Crystal record: La2VCo16 (R3m)

The starting structure is Materials Project mp-1223090.

Method
VASP relaxed the atoms and the lattice in PBE, with PBE PAW potentials (V_pv, Co, La), a 520 eV cutoff, Gaussian smearing of 0.1 eV and 4×4×4 k-points along the computed cell's own vectors. The spins are collinear and spin–orbit coupling is left out, so no moment has an orbital part. An atom's moment is the part within a sphere round it, so the atoms' moments needn't add up to the cell's. In a test, such moments on V to Ni lay typically 0.2 to 0.4 μB from measured ordered moments.

Computing times, on virtual CPUs of a shared Intel Xeon server
Method | k-points | Work | Runs | Total CPU time
PBE (VASP) | 4×4×4 | 1 cell of 19 atoms, relaxed | 2 | 53 min
A total includes any relaxation, mostly from another method's geometry, and further runs for band edges, spin states, other properties or references, whose cells and meshes can differ.

The PBE formation energy is against the pure elements, each relaxed by the same method, and has no fitted corrections. In a test on known compounds, such values lay typically 0.05 eV per atom from measured enthalpies, and over 0.18 in one case of ten. It doesn't show whether the crystal is stable against other compounds.

Results
Property | Method and value
Net spin moment of the 19-atom cell | PBE gives 20.03 μB
Formation energy | PBE gives −0.051 eV/atom
Volume | PBE gives 13.17 Å³ per atom

In PBE the state given has antiparallel spins that don't cancel, and no gap or one of under 0.1 eV. Its spins started with sizes of 2.5 μB on V and 2.5 μB on Co. The crystal was relaxed from a start with parallel spins. No other order was tried, so the true one is left open. The relaxation kept the symmetry of the atoms and their starting spins. Any distortions of under 0.02 Å were then averaged out.

Structure
The crystal is trigonal (R3m). Its 19-atom cell in extended XYZ format, in Å:
19
Lattice="4.2049 2.4277 4.0846 -4.2049 2.4277 4.0846 0 -4.8554 4.0846" pbc="T T T"
V 0 0 1.134
Co -2.165 1.25 6.281
Co 0 -2.5 6.281
Co 2.165 1.25 6.281
Co 2.162 -1.248 5.976
Co 0 2.496 5.976
Co -2.162 -1.248 5.976
Co -2.999 -0.346 8.157
Co 1.8 -2.424 8.157
Co 1.2 2.771 8.157
Co -1.8 -2.424 8.157
Co 2.999 -0.346 8.157
Co -1.2 2.771 8.157
Co -2.106 1.216 2.047
Co 0 -2.432 2.047
Co 2.106 1.216 2.047
Co 0 0 11.098
La 0 0 8.021
La 0 0 4.306

Spin moments in μB, in the same order of atoms:
PBE: −1.22 1.34 1.34 1.34 1.40 1.40 1.40 1.50 1.50 1.50 1.50 1.50 1.50 1.39 1.39 1.39 1.32 −0.24 −0.22